LuHBrI (P-3m1)

This crystal was built from YHBrI (P-3m1) by replacing Y by Lu.

VASP relaxed the cell in r2SCAN+D3(BJ), with PBE PAW potentials (H, Br, I, Lu), a 520 eV cutoff, Gaussian smearing of 0.1 eV. A copy was also relaxed with the hybrid HSE06+D3(BJ) (VASP), rev-vdW-DF2 (VASP) and the machine-learned potential PET-MAD-S 1.6+D3(BJ).

Computing times, on virtual CPUs of a shared Intel Xeon server
Method | k-points | One run
r2SCAN+D3(BJ) (VASP) | 8×8×2 | not given
r2SCAN+D3(BJ) (GPAW) | 8×8×2 | 5.6 min on 4 CPUs
rev-vdW-DF2 (VASP) | 8×8×2 | not given
r2SCAN (GPAW) | 8×8×2 | 4.5 min on 2 CPUs
MS-B86bl (VASP) | 8×8×2 | not given
r2SCANh (VASP) | 5×5×1 | not given
HSE06+D3(BJ) (VASP) | 4×4×1 | not given
PET-MAD-S 1.6+D3(BJ) | n/a | under 1 s on 1 CPU
One run is the wall time to compute the 8-atom cell from scratch, at fixed geometry with those k-points, plus any analysis of its bands, orbitals and charges, which differs between methods. Semilocal runs correct the energies, forces and stresses of HSE06+D3(BJ) (VASP) for a coarse k-mesh, and a single run's time leaves them out.

Spin-orbit coupling is left out of the properties listed below, though the crystal holds I. The formation energy's elemental references include the Br2 molecule and the I2 molecule. HSE06+D3(BJ) (VASP): In tests on layered crystals, this functional made a layer's own lattice about 1% too small, and put the layers about 3% too close. The HSE06+D3(BJ) k-mesh is coarse, which can put its gap about 0.05 eV off.

Trigonal, P-3m1 (No. 164), with a = 3.820 Å, c = 14.692 Å
H 2d (1/3, 2/3, 0.2370)
Br 2d (2/3, 1/3, 0.1087)
Lu 2c (0, 0, 0.2347)
I 2d (2/3, 1/3, 0.3788)

Property | r2SCAN+D3(BJ) | HSE06+D3(BJ) | rev-vdW-DF2 | PET-MAD-S 1.6+D3(BJ)
Band gap (eV) | 3.55 | 4.02 | 3.05 | n/a
Formation energy (eV/atom) | −1.635 | −1.679 | −1.503 | −1.636
Volume per atom (Å³) | 23.21 | 22.19 | 23.03 | 22.67
Bulk modulus (GPa) | 29 | n/a | 29 | 32
Harmonic-mean electron mass (m_e) | 0.742 | 0.661 | n/a | n/a
Harmonic-mean hole mass (m_e) | 0.95 | 1.09 | n/a | n/a
Shear modulus (GPa) | 18 | n/a | 18 | 22
Highest TO phonon at Γ (cm⁻¹) | n/a | n/a | 1040 | 1068

In r2SCAN+D3(BJ) the gap is indirect; the conduction edge is mainly Lu d.

At 0 K, rev-vdW-DF2 finds no imaginary vibration at the zone centre.